Relaxed structures: Sr4IrO6

In Sr4IrO6, one Ir atom in 4 was replaced by Te or Pb. All runs used one cell of 44 atoms, in which the atoms and the lattice relaxed.

Te substituting for Ir in Sr4IrO6 (R-3c), 1 in 4, spin-polarized, relaxed in r2SCAN:
{"group": "R-3", "cell": {"a": 9.776, "c": 23.879}, "sites": [["Ir", "3b", 0, 0, 0.5], ["Ir", "6c", 0, 0, 0.2504], ["O", "18f", 0.0218, 0.8354, 0.3008], ["O", "18f", 0.0244, 0.8374, 0.8007], ["O", "18f", 0.0276, 0.1745, 0.0471], ["O", "18f", 0.0339, 0.1889, 0.5505], ["Sr", "6c", 0, 0, 0.1299], ["Sr", "6c", 0, 0, 0.3753], ["Sr", "18f", 0.0015, 0.6305, 0.8733], ["Sr", "18f", 0.0143, 0.6441, 0.376], ["Te", "3a", 0, 0, 0]]}

Te substituting for Ir in Sr4IrO6 (R-3c), 1 in 4, spin-polarized, relaxed in PBEsol:
{"group": "R-3", "cell": {"a": 9.704, "c": 23.711}, "sites": [["Ir", "3b", 0, 0, 0.5], ["Ir", "6c", 0, 0, 0.2503], ["O", "18f", 0.0217, 0.8355, 0.3006], ["O", "18f", 0.0244, 0.8374, 0.8006], ["O", "18f", 0.0278, 0.1767, 0.0476], ["O", "18f", 0.0328, 0.189, 0.5506], ["Sr", "6c", 0, 0, 0.1299], ["Sr", "6c", 0, 0, 0.3754], ["Sr", "18f", 0.0008, 0.6305, 0.8732], ["Sr", "18f", 0.0145, 0.6448, 0.3761], ["Te", "3a", 0, 0, 0]]}

Pb substituting for Ir in Sr4IrO6 (R-3c), 1 in 4, spin-polarized, relaxed in r2SCAN:
{"group": "R-3", "cell": {"a": 9.831, "c": 23.822}, "sites": [["Ir", "3b", 0, 0, 0.5], ["Ir", "6c", 0, 0, 0.2507], ["O", "18f", 0.0193, 0.1792, 0.5488], ["O", "18f", 0.0262, 0.8424, 0.3003], ["O", "18f", 0.0275, 0.8426, 0.7987], ["O", "18f", 0.0381, 0.1977, 0.0536], ["Pb", "3a", 0, 0, 0], ["Sr", "6c", 0, 0, 0.1279], ["Sr", "6c", 0, 0, 0.3753], ["Sr", "18f", 0.0003, 0.6348, 0.8748], ["Sr", "18f", 0.0069, 0.6401, 0.3751]]}

Pb substituting for Ir in Sr4IrO6 (R-3c), 1 in 4, spin-polarized, relaxed in PBEsol:
{"group": "R-3", "cell": {"a": 9.757, "c": 23.663}, "sites": [["Ir", "3b", 0, 0, 0.5], ["Ir", "6c", 0, 0, 0.2507], ["O", "18f", 0.0181, 0.1793, 0.5491], ["O", "18f", 0.0259, 0.842, 0.3002], ["O", "18f", 0.0275, 0.8425, 0.7988], ["O", "18f", 0.0387, 0.1993, 0.054], ["Pb", "3a", 0, 0, 0], ["Sr", "6c", 0, 0, 0.1279], ["Sr", "6c", 0, 0, 0.3753], ["Sr", "18f", 0.0004, 0.3656, 0.1253], ["Sr", "18f", 0.007, 0.6409, 0.3752]]}
